Relaxed structures from a DFT study of interstitial Cu in Y3Al5O12 (Ia-3d)

They can include metastable forms and reference structures, such as a clean host or a free molecule. Learned potentials proposed many of the starting structures, and made any amorphous part.

A periodic cell (Al20CuO48Y12, charge +2, atomic moments summing to 0.9 μB), relaxed in r2SCAN:
81
Lattice="6.0052 6.0052 -6.0052 6.0052 6.0052 6.0052 6.0052 -6.0052 -6.0052" pbc="T T T"
O 11.64 0.619 -10.22
Al 10.516 0.033 -9.007
Al 9.056 2.955 -9.019
O 13.233 2.385 -8.629
O 9.384 1.224 -8.372
Al 12.045 2.993 -7.496
O 8.37 3.39 -7.266
O 7.781 -0.374 -6.631
O 6.585 -4.206 -6.388
O 12.621 4.294 -6.417
O 11.423 1.858 -6.257
Al 8.897 4.541 -6.063
Al 9 -1.492 -6.003
Al 6 0.007 -5.991
Y 8.969 1.488 -6.018
Y 14.995 4.527 -6.016
Al 17.976 6.005 -5.986
O 6.615 1.789 -5.613
O 10.225 -0.356 -5.408
O 7.745 5.671 -5.407
O 13.789 6.413 -5.422
O 8.396 -2.624 -4.795
O 9.414 3.41 -4.801
O 14.408 2.597 -4.726
Y 11.544 3.512 -4.666
Y 6.01 -3.003 -4.49
Al 5.984 3.003 -4.498
O 6.379 -0.602 -4.218
O 11.619 5.602 -4.229
O 8.655 1.23 -3.597
O 15.374 4.843 -3.619
O 9.342 7.245 -3.598
Cu 13.005 1.894 -3.473
O 4.773 2.397 -3.358
O 13.216 8.4 -3.377
O 7.165 3.631 -3.347
Al 8.989 -2.994 -3.002
Y 10.493 -0.062 -3.012
Y 4.527 -0.013 -3.02
Al 7.509 0.014 -3.009
Al 8.876 3.009 -3.015
Al 3.135 3.133 -3
Y 7.496 6.014 -3.008
Al 10.48 6.085 -2.962
Y 13.512 6.102 -3.016
O 10.989 2.314 -2.767
O 13.221 3.609 -2.662
O 4.817 -2.43 -2.614
O 9.426 4.757 -2.458
O 8.627 -1.211 -2.401
O 2.557 1.073 -2.379
O 6.37 0.659 -1.817
O 5.621 5.435 -1.776
O 11.635 6.627 -1.762
Y 5.993 3.033 -1.491
Al 11.983 3.039 -1.463
Y 11.959 8.976 -1.479
O 8.461 2.64 -1.243
O 3.583 3.376 -1.229
O 9.581 8.649 -1.19
O 4.21 -0.401 -0.577
O 10.218 0.361 -0.633
O 7.789 6.371 -0.612
O 11.378 4.238 -0.366
Al 6.021 0.115 -0.061
Y 2.985 1.506 0.027
Al 9.026 1.502 -0.018
Y 9.012 4.495 0.008
Al 6.012 5.985 -0.013
Al 9 7.494 0.005
O 5.361 1.827 0.331
O 6.623 4.185 0.342
O 11.356 10.212 0.399
O 10.218 6.379 0.62
O 9.643 2.595 1.206
Al 5.994 2.999 1.495
O 6.489 6.287 1.821
O 8.746 4.679 2.363
O 4.778 3.595 2.632
Al 7.563 5.653 3.124
O 6.327 5.302 4.277

A periodic cell (Al20CuO48Y12, charge +2, atomic moments summing to 0.9 μB), relaxed in r2SCAN:
81
Lattice="6.0052 6.0052 -6.0052 6.0052 6.0052 6.0052 6.0052 -6.0052 -6.0052" pbc="T T T"
O 11.592 0.572 -10.243
Al 10.531 0.052 -8.93
O 13.216 2.411 -8.641
O 9.373 1.247 -8.384
Al 11.998 3.01 -7.518
O 8.386 3.401 -7.218
O 7.792 -0.362 -6.607
O 6.553 -4.229 -6.37
O 11.423 1.816 -6.361
O 12.59 4.289 -6.404
Al 9.012 -1.498 -6.005
Y 9.057 1.535 -6.038
Al 9.008 4.522 -6.005
Al 11.847 6.016 -5.834
O 6.635 1.746 -5.601
Y 15.447 4.368 -5.52
O 10.228 -0.363 -5.41
O 7.819 5.669 -5.387
O 13.792 6.344 -5.423
O 8.381 -2.65 -4.82
O 9.652 3.419 -4.8
O 14.394 2.606 -4.716
Y 5.986 -2.982 -4.518
Al 6.094 2.958 -4.463
Y 12.02 2.99 -4.476
O 6.255 -0.639 -4.333
O 12.382 0.611 -4.213
O 11.639 5.396 -4.142
O 8.696 1.288 -3.716
O 9.378 7.238 -3.576
Al 7.444 0.147 -3.389
O 4.784 2.435 -3.394
O 15.395 4.795 -3.42
O 13.224 8.388 -3.374
O 7.256 3.607 -3.337
Y 10.522 0.001 -3.056
Al 8.989 -3.006 -3.023
Y 4.471 -0.007 -3.021
Al 9.04 3.035 -3.004
Y 7.505 6.009 -2.998
Al 10.487 6.02 -2.956
Al 2.983 2.954 -2.894
Y 13.501 6.002 -2.887
O 8.51 -1.16 -2.72
O 4.782 -2.374 -2.626
O 10.795 2.38 -2.643
O 13.228 3.601 -2.597
O 9.364 4.802 -2.381
O 2.629 1.196 -2.349
O 6.445 0.659 -1.972
O 5.66 5.415 -1.764
O 11.621 6.656 -1.768
Y 6.012 3.033 -1.49
Al 11.986 2.998 -1.502
Y 12.035 9.006 -1.508
O 8.425 2.619 -1.206
O 3.633 3.348 -1.178
Cu 7.934 -0.461 -1.133
O 9.573 8.77 -1.149
O 4.224 -0.345 -0.598
O 10.1 0.268 -0.645
O 7.772 6.395 -0.617
O 11.36 4.219 -0.414
Al 0.08 0.009 -0.004
Y 2.986 1.523 0.022
Al 9.04 1.538 0.03
Y 8.994 4.53 0.002
Al 6.015 6.01 0.008
Al 11.946 6.002 -0.044
Al 8.961 7.53 -0.011
O 5.415 1.78 0.38
O 6.611 4.219 0.38
O 11.574 10.218 0.412
O 10.184 6.409 0.575
O 9.624 2.643 1.236
Al 6 3.015 1.515
O 8.624 4.796 2.399
O 4.775 3.612 2.65
Al 8.999 3.024 3.007
Al 7.497 6.006 3.015
O 6.354 5.411 4.227

A periodic cell (Al20CuO48Y12, charge +1), relaxed in r2SCAN:
81
Lattice="6.0052 6.0052 -6.0052 6.0052 6.0052 6.0052 6.0052 -6.0052 -6.0052" pbc="T T T"
O 11.693 0.237 -10.157
Al 10.493 -0.177 -8.859
O 13.255 2.399 -8.662
O 9.405 1.174 -8.401
Al 11.996 2.984 -7.545
O 8.433 3.382 -7.224
O 7.804 -0.376 -6.597
O 11.408 1.784 -6.396
O 12.593 4.202 -6.406
O 6.605 -4.18 -6.267
Al 9.078 -1.466 -6.033
Y 9.018 1.516 -5.998
Al 9.037 4.514 -6.015
Y 15.005 4.5 -6.003
Al 6.066 5.951 -6.031
Al 11.994 5.984 -6.016
O 6.626 1.817 -5.656
O 10.249 -0.336 -5.389
O 7.831 5.648 -5.43
O 13.752 6.338 -5.423
O 8.541 -2.586 -4.781
O 14.394 2.639 -4.785
O 9.634 3.387 -4.801
Cu 4.57 -4.43 -4.503
Y 6.368 -2.635 -4.506
Al 6.002 3.024 -4.52
Y 12.011 3.009 -4.504
O 6.415 -0.461 -4.229
O 12.388 0.633 -4.209
O 11.64 5.393 -4.226
O 8.665 1.248 -3.622
O 15.34 4.75 -3.587
O 9.4 7.233 -3.608
O 4.792 2.412 -3.381
O 7.22 3.643 -3.41
O 13.203 8.39 -3.321
Y 4.502 0.047 -3.01
Y 10.517 0.016 -3.012
Al 7.536 0.076 -2.978
Al 9.01 3.033 -3.041
Al 14.986 2.992 -2.995
Y 7.549 6.01 -2.968
Al 10.523 6.009 -3.015
Y 13.501 6.002 -3.006
Al 9.073 9.008 -2.973
O 4.82 -2.397 -2.744
O 10.786 2.405 -2.615
O 13.204 3.592 -2.604
O 8.626 -1.197 -2.412
O 2.635 1.237 -2.371
O 9.392 4.803 -2.403
O 6.385 0.631 -1.777
O 11.641 6.617 -1.794
O 5.678 5.348 -1.699
Y 6.011 3.014 -1.502
Al 11.986 2.995 -1.466
Y 12.002 9.006 -1.502
O 8.346 2.68 -1.306
O 3.628 3.389 -1.228
O 9.614 8.645 -1.21
O 4.233 -0.361 -0.634
O 10.178 0.403 -0.608
O 7.8 6.396 -0.602
O 11.399 4.253 -0.347
Al 8.825 1.49 -0.151
Y 3.042 1.507 0.005
Y 9.006 4.551 -0.037
Al 6.03 6.013 0.036
Al 12.005 6.076 -0.033
Al 9.006 7.527 0.01
O 11.387 10.208 0.317
O 5.408 1.795 0.376
O 6.639 4.223 0.405
O 10.229 6.404 0.603
O 9.234 2.69 1.148
Al 6.02 3.005 1.514
O 8.643 4.834 2.425
O 4.813 3.629 2.652
Al 8.945 3.069 3.026
Al 7.51 6.041 3.01
O 6.378 5.437 4.219

A periodic cell (Al20CuO48Y12, charge +3, net moment 2 μB), relaxed in HSE06:
81
Lattice="6.0052 6.0052 -6.0052 6.0052 6.0052 6.0052 6.0052 -6.0052 -6.0052" pbc="T T T"
O 11.812 0.725 -10.314
O 13.254 2.424 -8.604
O 9.46 1.047 -8.334
Al 10.118 -0.644 -7.821
Al 12.007 2.991 -7.499
O 9.57 -2.37 -7.267
O 8.438 3.36 -7.195
O 7.745 -0.335 -6.626
O 6.685 -4.177 -6.405
O 12.607 4.232 -6.371
O 11.45 1.78 -6.349
Y 14.961 4.474 -6.087
Al 9.053 4.526 -6.004
Al 11.992 6.007 -6.002
Al 8.826 -1.486 -5.876
Y 8.942 1.572 -5.893
O 10.179 -0.358 -5.793
O 6.592 1.82 -5.617
O 7.848 5.666 -5.409
O 13.817 6.369 -5.359
O 14.443 2.684 -4.793
O 9.652 3.402 -4.784
O 8.39 -2.659 -4.736
Y 6.092 -2.941 -4.485
Y 11.997 3.014 -4.508
Al 5.992 3.054 -4.483
O 6.424 -0.59 -4.21
O 12.351 0.583 -4.199
O 11.61 5.426 -4.215
Cu 16.037 6.616 -4.072
O 8.708 1.193 -3.622
O 9.37 7.242 -3.616
O 15.462 4.907 -3.486
O 7.266 3.591 -3.394
O 4.797 2.456 -3.308
O 13.256 8.402 -3.326
Y 4.546 0.029 -2.988
Al 7.544 0.01 -2.993
Al 9.047 3.056 -3.017
Y 7.5 6.016 -2.984
Al 10.471 6.028 -2.999
Y 13.367 6.007 -2.984
Al 9.035 8.992 -2.967
Al 2.981 -2.898 -2.946
Y 10.556 0.035 -2.912
O 13.235 3.64 -2.659
O 4.786 -2.425 -2.65
O 10.805 2.405 -2.611
O 8.689 -1.187 -2.371
O 2.659 1.238 -2.393
O 9.368 4.814 -2.376
O 6.436 0.622 -1.77
O 11.599 6.629 -1.776
O 5.814 5.312 -1.737
Y 6.143 2.97 -1.488
Al 12.024 3.033 -1.498
Y 11.998 9.022 -1.479
O 8.421 2.689 -1.23
O 9.653 8.65 -1.204
O 4.233 -0.341 -0.633
O 7.865 6.389 -0.565
O 10.222 0.387 -0.488
O 11.393 4.22 -0.334
Al 8.918 1.511 -0.099
Al 0.109 0.008 -0.046
Y 3.031 1.499 0.018
Y 9.04 4.554 0.003
Al 6.13 6.024 0.028
Al 11.977 6.045 0.018
Al 9.06 7.531 0.023
O 5.407 1.82 0.358
O 6.686 4.214 0.414
O 11.415 10.271 0.373
O 10.243 6.394 0.659
O 9.625 2.429 1.295
Al 6.027 3.016 1.523
O 8.676 4.809 2.393
O 4.803 3.658 2.627
Al 7.533 6.022 2.997
Al 8.985 8.96 2.971
O 6.409 5.418 4.223

A periodic cell (Al20CuO48Y12, charge +2, net moment 1 μB), relaxed in HSE06:
81
Lattice="6.0052 6.0052 -6.0052 6.0052 6.0052 6.0052 6.0052 -6.0052 -6.0052" pbc="T T T"
O 11.868 0.719 -10.402
Cu 10.157 0.73 -9.844
O 13.243 2.408 -8.605
O 9.311 1.018 -8.163
Al 10.076 -0.658 -7.804
Al 12.01 2.989 -7.5
O 9.57 -2.374 -7.231
O 8.413 3.383 -7.201
O 7.711 -0.39 -6.559
O 6.715 -4.154 -6.463
O 11.452 1.778 -6.351
O 12.613 4.229 -6.381
Y 15.018 4.51 -6.055
Al 9.07 4.522 -6.021
Y 8.921 1.561 -5.92
Al 8.833 -1.498 -5.83
O 10.179 -0.367 -5.711
O 6.583 1.815 -5.619
O 7.875 5.659 -5.449
O 13.816 6.364 -5.391
O 14.453 2.691 -4.797
O 9.649 3.392 -4.799
O 8.383 -2.693 -4.721
Y 6.086 -2.983 -4.507
Y 11.999 3.02 -4.522
Al 5.991 3.055 -4.487
O 6.403 -0.603 -4.193
O 12.363 0.599 -4.204
O 11.605 5.429 -4.231
O 8.691 1.198 -3.611
O 9.369 7.232 -3.609
O 15.459 4.893 -3.461
O 7.263 3.595 -3.393
O 4.805 2.46 -3.304
O 13.249 8.414 -3.34
Y 4.548 0.034 -2.994
Al 7.54 0.002 -2.989
Al 9.048 3.046 -3.018
Al 15 2.993 -3.04
Y 7.474 6.018 -3.034
Al 10.474 6.018 -3
Y 13.401 6.012 -3.009
Al 9.026 8.984 -2.958
Al 2.958 -2.883 -2.942
Y 10.547 0.038 -2.924
O 13.231 3.658 -2.678
O 4.772 -2.455 -2.641
O 10.811 2.426 -2.64
O 8.679 -1.203 -2.384
O 2.672 1.256 -2.405
O 9.363 4.806 -2.385
O 6.428 0.629 -1.78
O 11.611 6.616 -1.781
O 5.783 5.331 -1.732
Y 6.156 2.966 -1.488
Al 12.024 3.052 -1.521
Y 11.998 9.022 -1.486
O 8.437 2.671 -1.209
O 9.65 8.653 -1.201
O 4.251 -0.345 -0.652
O 10.241 0.393 -0.627
O 7.86 6.386 -0.565
O 11.367 4.208 -0.338
Al 0.105 0.03 -0.066
Al 8.981 1.489 -0.066
Al 6.007 0.001 -0.008
Y 3.03 1.494 0.002
Y 9.035 4.543 0.001
Al 6.122 6.03 0.028
Al 11.973 6.026 0.023
Al 9.051 7.533 0.019
O 5.406 1.821 0.352
O 6.678 4.216 0.409
O 11.414 10.264 0.36
O 10.239 6.395 0.652
O 9.625 2.458 1.314
Al 6.019 3.017 1.516
O 8.675 4.825 2.395
O 4.797 3.645 2.626
Al 7.535 6.042 2.998
O 6.417 5.411 4.205

A periodic cell (Al20CuO48Y12, charge +1), relaxed in HSE06:
81
Lattice="6.0052 6.0052 -6.0052 6.0052 6.0052 6.0052 6.0052 -6.0052 -6.0052" pbc="T T T"
O 11.607 0.64 -10.218
Al 10.494 0.022 -9.003
O 13.313 2.342 -8.684
O 10.868 3.241 -8.688
O 9.321 1.199 -8.385
Al 12.163 2.82 -7.49
O 8.399 3.404 -7.168
O 7.801 -0.359 -6.612
O 6.606 -4.201 -6.384
O 12.618 4.169 -6.4
O 11.429 1.75 -6.327
O 10.149 5.691 -6.233
Al 9.018 -1.482 -6.003
Y 9.009 1.498 -5.998
Y 15.019 4.52 -6.017
Al 8.853 4.492 -5.817
O 6.596 1.81 -5.629
O 10.224 -0.36 -5.387
O 13.794 6.381 -5.434
O 7.702 5.686 -5.339
O 8.405 -2.617 -4.801
O 14.422 2.632 -4.806
O 9.587 3.33 -4.746
Y 6.039 -2.999 -4.543
Y 12.008 3 -4.493
Al 6.032 3.081 -4.535
O 6.346 -0.602 -4.244
O 12.405 0.588 -4.193
O 11.696 5.389 -4.193
O 8.61 1.196 -3.584
O 15.359 4.822 -3.621
O 9.41 7.222 -3.636
Y 4.502 0.376 -3.373
O 4.783 2.539 -3.411
O 7.227 3.634 -3.379
O 13.226 8.443 -3.372
Al 7.468 -0.019 -2.988
Y 10.508 0.007 -3.003
Al 8.997 2.981 -2.986
Al 14.98 3.075 -2.996
Y 7.507 6.017 -3.009
Al 10.522 6.007 -3.018
Y 13.511 6.003 -2.994
O 10.792 2.391 -2.636
O 13.215 3.614 -2.637
O 8.622 -1.215 -2.401
O 2.66 1.247 -2.393
O 9.38 4.801 -2.405
O 6.257 0.603 -1.824
O 5.631 5.414 -1.793
O 11.662 6.63 -1.813
Cu 4.506 -1.432 -1.562
Al 11.998 3.006 -1.514
Y 5.997 3.05 -1.5
Y 12.002 9.026 -1.51
O 8.374 2.646 -1.228
O 3.605 3.396 -1.218
O 9.624 8.676 -1.239
O 10.208 0.381 -0.626
O 7.783 6.388 -0.626
O 11.405 4.226 -0.388
Al 12.041 6.005 -0.066
Al 8.979 7.544 -0.072
Al 11.971 0.031 -0.002
Y 2.966 1.545 0.003
Al 8.997 1.512 -0.029
Y 9.013 4.51 -0.041
Al 6.013 5.995 0.027
Al 6.026 0.066 0.062
O 11.392 10.252 0.338
O 5.43 1.835 0.36
O 6.637 4.237 0.363
O 10.228 6.421 0.469
O 9.58 2.65 1.174
Al 6.014 3.039 1.497
O 8.752 4.834 2.405
O 4.803 3.635 2.628
Al 8.985 2.949 2.943
Al 3.04 3.01 2.978
Al 7.542 5.998 3.027
O 6.389 5.41 4.224

A periodic cell (Al20CuO48Y12, charge -1), relaxed in HSE06:
81
Lattice="6.0052 6.0052 -6.0052 6.0052 6.0052 6.0052 6.0052 -6.0052 -6.0052" pbc="T T T"
O 11.556 0.091 -10.139
Cu 10.602 1.607 -9.242
Al 10.499 -0.626 -8.846
O 13.318 2.471 -8.647
O 9.391 0.496 -8.067
Al 11.885 2.966 -7.625
O 8.475 3.427 -7.234
O 7.714 -0.408 -6.52
O 12.594 4.187 -6.385
O 11.433 1.771 -6.321
O 6.539 -4.183 -6.236
Al 9.027 -1.458 -6.036
Y 9.054 1.481 -6.04
Al 9.035 4.547 -5.983
Y 14.959 4.485 -6.042
Al 5.975 5.964 -5.969
Al 12.006 5.984 -6.012
O 6.652 1.832 -5.682
O 10.249 -0.38 -5.372
O 7.791 5.663 -5.403
O 13.796 6.384 -5.404
O 8.479 -2.59 -4.797
O 14.353 2.548 -4.811
O 9.633 3.379 -4.807
Y 6.145 -2.69 -4.469
Al 6.037 3.027 -4.536
Y 12.001 3.004 -4.532
O 6.408 -0.434 -4.255
O 12.368 0.608 -4.194
O 11.646 5.378 -4.22
O 15.252 4.609 -3.762
O 8.674 1.226 -3.625
O 9.388 7.229 -3.629
O 4.816 2.493 -3.366
O 7.253 3.587 -3.403
O 13.332 8.423 -3.324
Y 4.521 0.181 -3.064
Al 3.064 -2.708 -3.001
Al 7.526 0.048 -2.994
Y 10.515 0.019 -2.997
Al 9.018 3.014 -3.037
Al 14.93 2.955 -3.03
Al 10.511 6.012 -3.033
Y 13.521 5.96 -2.989
Y 7.473 6.065 -2.991
O 4.964 -1.815 -2.586
O 10.787 2.393 -2.62
O 13.183 3.567 -2.604
O 8.664 -1.177 -2.42
O 9.362 4.816 -2.424
O 2.605 1.26 -2.341
O 6.403 0.653 -1.777
O 11.651 6.642 -1.832
O 5.78 5.191 -1.685
Y 6.117 2.951 -1.457
Al 11.971 2.987 -1.457
Y 12.038 9.009 -1.512
O 8.417 2.637 -1.25
O 3.611 3.437 -1.27
O 9.628 8.648 -1.23
O 10.206 0.362 -0.584
O 7.796 6.371 -0.629
O 4.203 -0.27 -0.523
O 11.374 4.275 -0.402
Y 9.04 4.537 -0.06
Y 2.994 1.535 0.028
Al 9.001 1.517 -0.007
Al 6.032 5.98 0.039
Al 12.012 6.07 -0.032
Al 8.993 7.513 -0.048
O 11.395 10.159 0.279
O 5.437 1.809 0.399
O 6.697 4.2 0.433
O 10.239 6.431 0.56
O 9.547 2.742 1.133
Al 6.084 2.989 1.536
O 8.644 4.933 2.364
O 4.848 3.6 2.648
Al 3.05 3.018 2.999
Al 7.492 6.066 3.027
O 6.379 5.443 4.234

A periodic cell (Al20CuO48Y12, net moment 1 μB), relaxed in HSE06:
81
Lattice="6.0052 6.0052 -6.0052 6.0052 6.0052 6.0052 6.0052 -6.0052 -6.0052" pbc="T T T"
O 11.61 0.617 -10.22
Al 10.488 0.027 -8.999
O 13.308 2.353 -8.658
O 10.835 3.116 -8.663
O 9.293 1.17 -8.367
Al 12.126 2.835 -7.48
O 8.39 3.398 -7.173
O 7.794 -0.369 -6.604
O 6.607 -4.21 -6.367
O 12.626 4.174 -6.393
O 11.427 1.747 -6.303
O 10.179 5.67 -6.126
Al 9.007 -1.494 -5.991
Y 9.01 1.494 -5.999
Y 15.012 4.517 -6.014
Al 12.027 6.061 -5.946
Al 8.892 4.485 -5.837
O 6.581 1.814 -5.616
O 10.216 -0.37 -5.383
O 13.795 6.38 -5.43
O 7.71 5.662 -5.349
O 8.404 -2.632 -4.79
O 14.434 2.619 -4.808
O 9.587 3.311 -4.744
Y 6.019 -3.002 -4.513
Y 12.005 3.002 -4.49
Al 6.037 3.102 -4.528
O 6.353 -0.59 -4.256
O 12.401 0.584 -4.189
O 11.719 5.372 -4.168
O 8.615 1.193 -3.58
O 15.351 4.827 -3.626
O 9.404 7.225 -3.615
Y 4.5 0.43 -3.425
O 4.79 2.615 -3.39
O 7.239 3.639 -3.373
O 13.224 8.44 -3.371
Al 7.455 -0.011 -2.98
Y 10.508 0.007 -3.003
Al 9.003 2.982 -2.984
Al 14.985 3.081 -2.987
Y 7.505 6.014 -3.005
Al 10.525 6.003 -3.022
Y 13.511 5.995 -2.987
Al 14.992 8.955 -3.05
O 10.799 2.388 -2.626
O 13.22 3.607 -2.627
O 8.617 -1.21 -2.399
O 2.652 1.258 -2.402
O 9.384 4.8 -2.414
O 6.31 0.685 -1.805
O 5.624 5.425 -1.79
O 11.669 6.634 -1.819
Cu 4.513 -1.337 -1.664
Y 6.002 3.028 -1.493
Al 12.008 2.995 -1.502
Y 12.008 9.024 -1.507
O 8.395 2.652 -1.224
O 3.598 3.392 -1.204
O 9.623 8.682 -1.239
O 10.21 0.377 -0.627
O 7.77 6.383 -0.629
O 11.41 4.213 -0.381
Al 12.036 5.996 -0.072
Al 8.973 7.537 -0.091
Al 11.982 0.024 -0.002
Y 2.986 1.519 0.006
Al 8.997 1.507 -0.03
Y 9.009 4.504 -0.02
Al 6.007 5.993 0.028
O 11.392 10.254 0.331
O 5.424 1.83 0.382
O 6.618 4.233 0.357
O 10.221 6.398 0.395
O 9.584 2.629 1.18
Al 6.013 3.041 1.503
O 8.701 4.816 2.329
O 4.8 3.637 2.633
Al 3.029 3.012 2.986
Al 7.553 5.989 3.021
O 6.393 5.409 4.221

A periodic cell (Al20CuO48Y12, charge +3), relaxed in HSE06:
81
Lattice="6.0052 6.0052 -6.0052 6.0052 6.0052 6.0052 6.0052 -6.0052 -6.0052" pbc="T T T"
O 11.759 0.655 -10.447
Cu 10.172 0.753 -9.746
O 9.575 -0.994 -9.439
O 13.217 2.379 -8.632
O 9.283 1.062 -8.202
Al 10.099 -0.655 -7.72
Al 12.01 2.986 -7.5
O 9.559 -2.383 -7.247
O 8.404 3.387 -7.177
O 7.712 -0.37 -6.588
O 6.704 -4.16 -6.445
O 11.435 1.782 -6.351
O 12.62 4.225 -6.386
Y 15.012 4.508 -6.102
Al 9.053 4.535 -5.998
Y 8.892 1.582 -5.874
Al 8.802 -1.5 -5.845
O 10.155 -0.357 -5.772
O 6.578 1.814 -5.612
O 7.839 5.673 -5.427
O 13.83 6.351 -5.377
O 14.485 2.723 -4.783
O 9.641 3.404 -4.782
O 8.375 -2.693 -4.732
Y 6.087 -2.951 -4.508
Y 11.999 3.025 -4.53
Al 5.98 3.06 -4.486
O 6.411 -0.609 -4.203
O 12.364 0.601 -4.213
O 11.608 5.421 -4.226
O 8.696 1.198 -3.605
O 9.362 7.226 -3.625
O 7.26 3.587 -3.383
O 4.798 2.464 -3.292
O 13.256 8.428 -3.348
Y 4.554 0.019 -2.985
Al 7.538 0.001 -2.99
Al 9.056 3.05 -3.003
Y 7.481 6.002 -3.041
Al 10.47 6.021 -3.005
Y 13.389 6.014 -3.017
Al 9.019 8.975 -2.973
Al 2.948 -2.87 -2.906
Y 10.545 0.027 -2.936
O 13.262 3.663 -2.682
O 4.77 -2.442 -2.632
O 10.823 2.438 -2.645
O 8.67 -1.215 -2.399
O 2.666 1.221 -2.402
O 9.35 4.818 -2.381
O 6.429 0.626 -1.778
O 11.61 6.621 -1.79
O 5.806 5.36 -1.735
Y 6.17 2.955 -1.483
Al 12.035 3.053 -1.52
Y 11.984 9.009 -1.494
O 8.461 2.674 -1.169
O 9.639 8.646 -1.221
O 10.239 0.376 -0.668
O 4.241 -0.343 -0.635
O 7.873 6.406 -0.561
O 11.365 4.212 -0.341
Al 9.004 1.465 -0.053
Al 6.007 -0.002 -0.005
Y 3.034 1.494 0.008
Y 9.026 4.574 -0.017
Al 6.141 6.049 0.021
Al 11.97 6.036 0.016
Al 9.065 7.549 0.027
O 11.406 10.247 0.338
O 5.416 1.819 0.351
O 6.674 4.23 0.399
O 10.244 6.402 0.659
O 9.707 2.364 1.384
Al 6.021 3.025 1.509
O 8.686 4.805 2.372
O 4.788 3.643 2.611
Al 7.536 6.017 2.975
Al 8.994 8.934 2.991
O 6.42 5.393 4.181
Al 6.089 6.005 5.891

A periodic cell (Al20CuO48Y12, charge +2, net moment 1 μB), relaxed in DD-RSH-CAM:
81
Lattice="6.0052 6.0052 -6.0052 6.0052 6.0052 6.0052 6.0052 -6.0052 -6.0052" pbc="T T T"
O 11.889 0.726 -10.399
Cu 10.16 0.72 -9.849
O 13.247 2.431 -8.604
O 9.313 0.976 -8.155
Al 10.083 -0.679 -7.797
Al 12.011 2.989 -7.501
O 9.555 -2.374 -7.235
O 8.433 3.383 -7.204
O 6.708 -4.146 -6.464
O 7.694 -0.391 -6.532
O 11.48 1.779 -6.352
O 12.596 4.228 -6.378
Y 15.006 4.503 -6.068
Al 9.075 4.523 -6.025
Y 8.914 1.554 -5.931
Al 8.83 -1.498 -5.844
O 10.168 -0.367 -5.766
O 6.569 1.82 -5.623
O 7.886 5.662 -5.466
O 13.818 6.36 -5.396
O 14.465 2.69 -4.805
O 9.639 3.387 -4.808
O 8.399 -2.685 -4.726
Y 6.099 -2.982 -4.505
Y 11.992 3.021 -4.527
Al 5.994 3.057 -4.489
O 6.395 -0.588 -4.183
O 12.349 0.578 -4.202
O 11.608 5.444 -4.226
O 8.692 1.193 -3.606
O 9.365 7.231 -3.595
O 7.264 3.58 -3.393
O 15.452 4.875 -3.449
O 4.812 2.469 -3.304
O 13.247 8.433 -3.331
Al 14.999 3.001 -3.052
Y 4.548 0.048 -2.993
Al 7.539 0.004 -2.989
Al 9.048 3.049 -3.025
Y 7.474 6.019 -3.035
Al 10.474 6.019 -3.002
Y 13.4 6.001 -2.991
Al 9.027 8.986 -2.96
Al 2.952 -2.861 -2.947
Y 10.544 0.054 -2.897
O 13.218 3.646 -2.685
O 4.772 -2.479 -2.645
O 10.81 2.437 -2.641
O 8.683 -1.194 -2.39
O 2.67 1.262 -2.426
O 9.361 4.807 -2.405
O 6.429 0.619 -1.779
O 11.61 6.6 -1.783
O 5.79 5.327 -1.734
Y 6.172 2.957 -1.487
Al 12.02 3.054 -1.521
Y 11.994 9.023 -1.483
O 8.449 2.672 -1.206
O 9.638 8.652 -1.202
O 4.252 -0.337 -0.64
O 10.231 0.393 -0.594
O 7.864 6.378 -0.552
O 11.372 4.202 -0.332
Al 0.12 0.034 -0.056
Al 8.972 1.495 -0.057
Al 6.007 0.001 -0.004
Y 3.031 1.498 0.001
Y 9.037 4.54 -0.002
Al 6.124 6.029 0.023
Al 11.968 6.027 0.025
Al 9.05 7.531 0.015
O 5.423 1.825 0.354
O 6.666 4.212 0.408
O 11.434 10.265 0.36
O 10.236 6.393 0.636
O 9.599 2.448 1.323
Al 6.019 3.02 1.521
O 8.677 4.839 2.407
O 4.8 3.632 2.633
Al 7.53 6.049 2.996
O 6.417 5.437 4.211
